Computed properties of Ba2SbVO6 (Fm-3m)

Ba2SbVO6 was built from Ba2BiVO6 (I4/m; itself made from SrTiO3 by substitution) by replacing Bi by Sb.

How was it computed?
PBEsol: plane-wave DFT (VASP), gave the structure
PET-OMat-S: machine-learned potential, relaxed for itself

Computing times, on virtual CPUs of a shared server
Method | k-points | One run
PBEsol (VASP) | 8×8×8 | 2.5 min on 2 CPUs
LAK (VASP) | 8×8×8 | 5.1 min on 2 CPUs
PET-OMat-S | n/a | under 1 s on 1 CPU
One run is the wall time to compute the 10-atom cell from scratch, at fixed geometry with those k-points, plus any analysis of its bands, orbitals and charges, which differs between methods.

The density of states is a broadened average over interpolated bands, and can be 20% or more from the value at the Fermi level itself. PBEsol often misses the gap of magnetic compounds like this one. Bulk Ba2SbVO6 was computed with parallel spins. At its relaxed geometry under PBEsol, one antiparallel start ends about 80 meV per magnetic atom higher, and no other order was tried.

Where are the atoms?
The crystal is cubic (Fm-3m). Its primitive cell in fractional coordinates:
a, b, c = 5.717, 5.717, 5.717 Å; α, β, γ = 120°, 120°, 90°
O 0.749 0.251 0
O 0.251 0.251 0.502
O 0.749 0.749 0.498
O 0.251 0.749 0
O 0.749 0.749 0
O 0.251 0.251 0
V 0 0 0
Ba 0.75 0.25 0.5
Ba 0.25 0.75 0.5
Sb 0.5 0.5 0

What does the calculation predict?
Formation energy (eV/atom): PBEsol gives −2.388
Spin moment per atom (μB): PBEsol gives 0.20
Volume per atom (Å³): PBEsol gives 13.21, PET-OMat-S gives 13.88
Density of states at E_F (states/eV per atom): PBEsol gives 0.56

It has no band gap in PBEsol, and the states at the Fermi level are mainly V d. Local-orbital PBE in the program SIESTA disagrees on the spin moment per atom, giving 0.00 μB.

What is known of its stability?
At 0 K, PET-OMat-S finds almost no stiffness against one strain.